Relaxed structures: SrSnF6

Shear strain was applied to SrSnF6 between [11-20] and [1-100]. The strain is the decrease of the right angle between them, in hundredths of a radian. Indices refer to the conventional cell of the ordered crystal (P312). Only the atoms relaxed in the strained cells.

SrSnF6 (P312), relaxed in r2SCAN+D3(BJ)-ATM (our DFT code):
{"group": "P312", "cell": {"a": 5.395, "c": 5.337}, "sites": [["F", "6l", 0.041, 0.37, 0.2813], ["Sn", "1d", "1/3", "2/3", 0.5], ["Sr", "1a", 0, 0, 0]]}

SrSnF6 (P312), relaxed in WC (SIESTA):
{"group": "P312", "cell": {"a": 5.521, "c": 5.322}, "sites": [["F", "6l", 0.044, 0.3696, 0.2775], ["Sn", "1d", "1/3", "2/3", 0.5], ["Sr", "1a", 0, 0, 0]]}

SrSnF6 (P312), +1.8% shear strain between [11-20] and [1-100], relaxed in r2SCAN (our DFT code):
8
Lattice="2.7688 4.7466 0 2.6838 -4.6975 0 0 0 -5.3204" pbc="T T T"
F 1.945 -2.933 -3.835
F 4.309 -1.495 -3.825
F 1.886 -0.186 -3.819
Sn 2.718 -1.549 -2.66
F 3.468 -2.96 -1.503
F 1.126 -1.526 -1.494
F 3.543 -0.196 -1.486
Sr 5.442 0.049 0

SrSnF6 (P312), +1.8% shear strain between [11-20] and [1-100], relaxed in PBEsol (our DFT code):
8
Lattice="2.7987 4.7979 0 2.7128 -4.7483 0 0 0 -5.2694" pbc="T T T"
F 1.991 -2.971 -3.81
F 4.346 -1.489 -3.802
F 1.89 -0.209 -3.797
Sn 2.748 -1.566 -2.635
F 3.481 -2.994 -1.473
F 1.148 -1.518 -1.466
F 3.598 -0.216 -1.46
Sr 5.5 0.05 0

SrSnF6 (P312), +1.8% shear strain between [11-20] and [1-100], relaxed in r2SCAN+D3(BJ)-ATM (our DFT code):
8
Lattice="2.7397 4.6967 0 2.6556 -4.6482 0 0 0 -5.3361" pbc="T T T"
F 1.901 -2.904 -3.846
F 4.278 -1.496 -3.834
F 1.874 -0.161 -3.826
Sn 2.69 -1.533 -2.668
F 3.454 -2.934 -1.511
F 1.1 -1.53 -1.501
F 3.497 -0.174 -1.491
Sr 5.385 0.048 0

SrSnF6 (P312), +1.8% shear strain between [11-20] and [1-100], relaxed in WC (SIESTA):
8
Lattice="2.8032 4.8056 0 2.7172 -4.7559 0 0 0 -5.322" pbc="T T T"
Sr 5.508 0.05 -5.321
F 1.961 -2.979 -3.849
F 4.37 -1.518 -3.846
F 1.907 -0.183 -3.84
Sn 2.753 -1.569 -2.661
F 3.517 -3.002 -1.484
F 1.133 -1.545 -1.476
F 3.592 -0.187 -1.474

SrSnF6 (P312), +3.6% shear strain between [11-20] and [1-100], relaxed in r2SCAN (our DFT code):
8
Lattice="2.8113 4.7711 0 2.6413 -4.673 0 0 0 -5.3204" pbc="T T T"
F 1.926 -2.895 -3.844
F 4.301 -1.455 -3.824
F 1.874 -0.158 -3.812
Sn 2.711 -1.525 -2.66
F 3.448 -2.948 -1.51
F 1.117 -1.517 -1.494
F 3.532 -0.177 -1.478
Sr 5.43 0.098 0

SrSnF6 (P312), +3.6% shear strain between [11-20] and [1-100], relaxed in PBEsol (our DFT code):
8
Lattice="2.8416 4.8227 0 2.6698 -4.7235 0 0 0 -5.2694" pbc="T T T"
F 1.971 -2.934 -3.817
F 4.338 -1.45 -3.801
F 1.879 -0.182 -3.791
Sn 2.74 -1.542 -2.635
F 3.46 -2.98 -1.479
F 1.138 -1.507 -1.467
F 3.586 -0.195 -1.453
Sr 5.488 0.099 0

SrSnF6 (P312), +3.6% shear strain between [11-20] and [1-100], relaxed in r2SCAN+D3(BJ)-ATM (our DFT code):
8
Lattice="2.7818 4.721 0 2.6135 -4.6239 0 0 0 -5.3361" pbc="T T T"
F 1.883 -2.865 -3.856
F 4.271 -1.455 -3.832
F 1.863 -0.132 -3.819
Sn 2.682 -1.509 -2.668
F 3.433 -2.923 -1.519
F 1.091 -1.522 -1.502
F 3.485 -0.156 -1.481
Sr 5.375 0.096 0

SrSnF6 (P312), +3.6% shear strain between [11-20] and [1-100], relaxed in WC (SIESTA):
8
Lattice="2.8462 4.8305 0 2.6741 -4.7311 0 0 0 -5.322" pbc="T T T"
F 1.939 -2.942 -3.855
F 4.359 -1.476 -3.848
F 1.893 -0.154 -3.83
Sn 2.745 -1.544 -2.661
F 3.499 -2.989 -1.493
F 1.126 -1.536 -1.474
F 3.583 -0.168 -1.467
Sr 5.497 0.102 0

SrSnF6 (P312), +5.4% shear strain between [11-20] and [1-100], relaxed in r2SCAN (our DFT code):
8
Lattice="2.8538 4.7957 0 2.5988 -4.6485 0 0 0 -5.3204" pbc="T T T"
Sr 5.42 0.146 -5.319
F 1.907 -2.855 -3.857
F 4.294 -1.414 -3.821
F 1.864 -0.128 -3.804
Sn 2.703 -1.501 -2.66
F 3.426 -2.937 -1.519
F 1.107 -1.508 -1.496
F 3.519 -0.16 -1.466

SrSnF6 (P312), +5.4% shear strain between [11-20] and [1-100], relaxed in PBEsol (our DFT code):
8
Lattice="2.8846 4.8475 0 2.6269 -4.6987 0 0 0 -5.2694" pbc="T T T"
Sr 5.476 0.149 -5.269
F 1.952 -2.897 -3.825
F 4.33 -1.411 -3.8
F 1.868 -0.154 -3.785
Sn 2.733 -1.517 -2.635
F 3.439 -2.966 -1.485
F 1.129 -1.496 -1.468
F 3.575 -0.174 -1.446

SrSnF6 (P312), +5.4% shear strain between [11-20] and [1-100], relaxed in r2SCAN+D3(BJ)-ATM (our DFT code):
8
Lattice="2.8238 4.7453 0 2.5715 -4.5996 0 0 0 -5.3361" pbc="T T T"
Sr 5.364 0.145 -5.335
F 1.864 -2.826 -3.867
F 4.263 -1.415 -3.83
F 1.852 -0.104 -3.812
Sn 2.674 -1.485 -2.668
F 3.412 -2.911 -1.526
F 1.081 -1.513 -1.503
F 3.474 -0.138 -1.472

SrSnF6 (P312), +5.4% shear strain between [11-20] and [1-100], relaxed in WC (SIESTA):
8
Lattice="2.8893 4.8553 0 2.6311 -4.7062 0 0 0 -5.322" pbc="T T T"
Sr 5.487 0.149 -5.319
F 1.921 -2.899 -3.87
F 4.356 -1.438 -3.841
F 1.886 -0.123 -3.825
Sn 2.737 -1.519 -2.661
F 3.472 -2.979 -1.499
F 1.112 -1.527 -1.481
F 3.568 -0.149 -1.454
